Relaxed structures: BeZn2SSe2

In BeZn2SSe2, every Zn atom was replaced by Mg, Cd or Hg. Each began in the structure of BeZn2SSe2, and the atoms and the lattice relaxed within its symmetry.

BeZn2SSe2 (Imm2), relaxed in PBEsol (VASP):
{"group": "Imm2", "cell": {"a": 3.777, "b": 3.798, "c": 16.268}, "sites": [["Be", "2a", 0, 0, 0.3277], ["S", "2b", 0, 0.5, 0.761], ["Se", "2b", 0, 0.5, 0.086], ["Se", "2b", 0, 0.5, 0.4024], ["Zn", "2a", 0, 0, 0.6781], ["Zn", "2a", 0, 0, 0.9949]]}

BeMg2SSe2 (Imm2), relaxed in r2SCAN (VASP):
{"group": "Imm2", "cell": {"a": 3.875, "b": 3.921, "c": 17.216}, "sites": [["Be", "2a", 0, 0, 0.3282], ["Mg", "2a", 0, 0, 0.6801], ["Mg", "2a", 0, 0, 0.9932], ["S", "2b", 0, 0.5, 0.7647], ["Se", "2b", 0, 0.5, 0.0858], ["Se", "2b", 0, 0.5, 0.398]]}

BeCd2SSe2 (Imm2), relaxed in PBEsol (VASP):
{"group": "Imm2", "cell": {"a": 3.911, "b": 3.972, "c": 17.666}, "sites": [["Be", "2a", 0, 0, 0.3283], ["Cd", "2a", 0, 0, 0.6825], ["Cd", "2a", 0, 0, 0.9906], ["S", "2b", 0, 0.5, 0.7703], ["Se", "2b", 0, 0.5, 0.0855], ["Se", "2b", 0, 0.5, 0.3929]]}

BeCd2SSe2 (Imm2), relaxed in r2SCAN (VASP):
{"group": "Imm2", "cell": {"a": 3.937, "b": 3.998, "c": 17.84}, "sites": [["Be", "2b", 0, 0.5, 0.3286], ["Cd", "2b", 0, 0.5, 0.6822], ["Cd", "2b", 0, 0.5, 0.9906], ["S", "2a", 0, 0, 0.7701], ["Se", "2a", 0, 0, 0.0854], ["Se", "2a", 0, 0, 0.3931]]}

BeHg2SSe2 (Imm2), relaxed in r2SCAN (VASP):
{"group": "Imm2", "cell": {"a": 3.936, "b": 4.001, "c": 18.102}, "sites": [["Be", "2b", 0, 0.5, 0.3285], ["Hg", "2b", 0, 0.5, 0.6831], ["Hg", "2b", 0, 0.5, 0.9898], ["S", "2a", 0, 0, 0.7719], ["Se", "2a", 0, 0, 0.0853], ["Se", "2a", 0, 0, 0.3915]]}

BeHg2SSe2 (Imm2), relaxed in HSE06 (VASP):
{"group": "Imm2", "cell": {"a": 3.947, "b": 3.996, "c": 17.965}, "sites": [["Be", "2a", 0, 0, 0.3285], ["Hg", "2a", 0, 0, 0.6828], ["Hg", "2a", 0, 0, 0.9897], ["S", "2b", 0, 0.5, 0.7717], ["Se", "2b", 0, 0.5, 0.0854], ["Se", "2b", 0, 0.5, 0.3918]]}

BeCd2SSe2 (Imm2), held on the lattice of BeZn2SSe2, relaxed in PBEsol (VASP):
{"group": "Imm2", "cell": {"a": 3.777, "b": 3.798, "c": 16.268}, "sites": [["Be", "2a", 0, 0, 0.3273], ["Cd", "2a", 0, 0, 0.6842], ["Cd", "2a", 0, 0, 0.9888], ["S", "2b", 0, 0.5, 0.7737], ["Se", "2b", 0, 0.5, 0.0859], ["Se", "2b", 0, 0.5, 0.39]]}

BeCd2SSe2 (Imm2), held on the lattice of BeZn2SSe2, relaxed in r2SCAN (VASP):
{"group": "Imm2", "cell": {"a": 3.798, "b": 3.817, "c": 16.36}, "sites": [["Be", "2a", 0, 0, 0.3276], ["Cd", "2a", 0, 0, 0.6838], ["Cd", "2a", 0, 0, 0.9889], ["S", "2b", 0, 0.5, 0.7733], ["Se", "2b", 0, 0.5, 0.0859], ["Se", "2b", 0, 0.5, 0.3904]]}

BeCd2SSe2 (Imm2), held on the lattice of BeZn2SSe2, relaxed in HSE06 (VASP):
{"group": "Imm2", "cell": {"a": 3.799, "b": 3.823, "c": 16.463}, "sites": [["Be", "2b", 0, 0.5, 0.3278], ["Cd", "2b", 0, 0.5, 0.6838], ["Cd", "2b", 0, 0.5, 0.989], ["S", "2a", 0, 0, 0.7732], ["Se", "2a", 0, 0, 0.0858], ["Se", "2a", 0, 0, 0.3904]]}
